Magnetic moments of Sc2Mn3O8 (Cmce)

The starting structure is that of Mn3V2O8 (Cmce), with V replaced by Sc.

VASP relaxed the atoms and the lattice in PBE+U, with PBE PAW potentials (O, Sc_sv, Mn_pv), a 520 eV cutoff, Gaussian smearing of 0.05 eV, U = 3.9 eV on Mn d and 4×4×3 k-points along the computed cell's own vectors. r2SCAN was run once at that geometry, with no U, from the same starting spins. The spins are collinear and spin–orbit coupling is left out, so no moment has an orbital part. An atom's moment is the part within a sphere round it, so the atoms' moments needn't add up to the cell's. In a test, such moments on V to Ni lay typically 0.2 to 0.4 μB from measured ordered moments. In a test, a search of spin orders like the one below ended with antiparallel spins for three in four known antiferromagnets, and with parallel ones for seven in eight ferromagnets.

Computing times, on virtual CPUs of a shared server
Method | k-points | Work | Runs | Total CPU time
PBE+U (VASP) | 4×4×3 | 1 cell of 26 atoms, relaxed | 5 | 3.4 h
r2SCAN (VASP) | 4×4×3 | 1 cell of 26 atoms, fixed geometry | 1 | 92 min
A total includes any relaxation, mostly from another method's geometry, and further runs for band edges, spin states, other properties or references, whose cells and meshes can differ.

A machine-learned potential finds that the relaxed structure, once disturbed, distorts and gains about 10 meV per atom or more. The PBE+U formation energy is against the pure elements, each relaxed by the same method but with no U on Mn. It includes the fitted corrections of Wang et al. (2021) that the Materials Project uses: −0.687 eV for each O and −1.668 eV for each Mn. In a test on known compounds, such values lay typically 0.05 eV per atom from measured enthalpies, and over 0.18 in one case of ten. It doesn't show whether the crystal is stable against other compounds.

Property | Method and value
Net spin moment of the 26-atom cell | PBE+U gives 22.00 μB, r2SCAN gives 22.00 μB
Formation energy | PBE+U gives −2.601 eV/atom
Volume | PBE+U gives 11.60 Å³ per atom

In PBE+U the state given has parallel spins, and a gap at the computed k-points. Its spins started with sizes of 5 μB on Mn. The crystal was first relaxed from a start with parallel spins, and two other patterns of signs were then tried at that geometry. The first state is the one given. The nearest other had antiparallel spins that don't cancel, with a net moment of 10.00 μB for this cell, and lay 2 meV per atom of Mn above it. So small a difference leaves the true order open. The relaxation kept the symmetry of the atoms and their starting spins. Any distortions of under 0.02 Å were then averaged out.

The crystal is orthorhombic (Cmce). Its 26-atom cell in JSON:
{"lattice_angstrom": [[3.1313, -5.8959, 0.0], [3.1313, 5.8959, 0.0], [0.0, 0.0, 8.1696]], "species": ["O", "O", "O", "O", "O", "O", "O", "O", "O", "O", "O", "O", "O", "O", "O", "O", "Sc", "Sc", "Sc", "Sc", "Mn", "Mn", "Mn", "Mn", "Mn", "Mn"], "fractional": [[0.3892, 0.1633, 0.482], [0.1633, 0.3892, 0.518], [0.1108, 0.3367, 0.982], [0.3367, 0.1108, 0.018], [0.6108, 0.8367, 0.518], [0.8367, 0.6108, 0.482], [0.8892, 0.6633, 0.018], [0.6633, 0.8892, 0.982], [0.5094, 0.4906, 0.7375], [0.4906, 0.5094, 0.2625], [0.7704, 0.2296, 0.7299], [0.2296, 0.7704, 0.2701], [0.7296, 0.2704, 0.2299], [0.9906, 0.0094, 0.2375], [0.0094, 0.9906, 0.7625], [0.2704, 0.7296, 0.7701], [0.1486, 0.8514, 0.6058], [0.8514, 0.1486, 0.3942], [0.3514, 0.6486, 0.1058], [0.6486, 0.3514, 0.8942], [0.3699, 0.1301, 0.25], [0.1301, 0.3699, 0.75], [0.8699, 0.6301, 0.25], [0.6301, 0.8699, 0.75], [0.5, 0.5, 0.5], [0.0, 0.0, 0.0]]}

Spin moments in μB, in the same order of atoms:
PBE+U: −0.06 −0.06 −0.06 −0.06 −0.06 −0.06 −0.06 −0.06 0.00 0.00 0.02 0.02 0.02 0.00 0.00 0.02 0.05 0.05 0.05 0.05 3.83 3.83 3.83 3.83 3.16 3.16
r2SCAN: −0.02 −0.02 −0.02 −0.02 −0.02 −0.02 −0.02 −0.02 0.05 0.05 0.07 0.07 0.07 0.05 0.05 0.07 0.06 0.06 0.06 0.06 3.69 3.69 3.69 3.69 2.97 2.97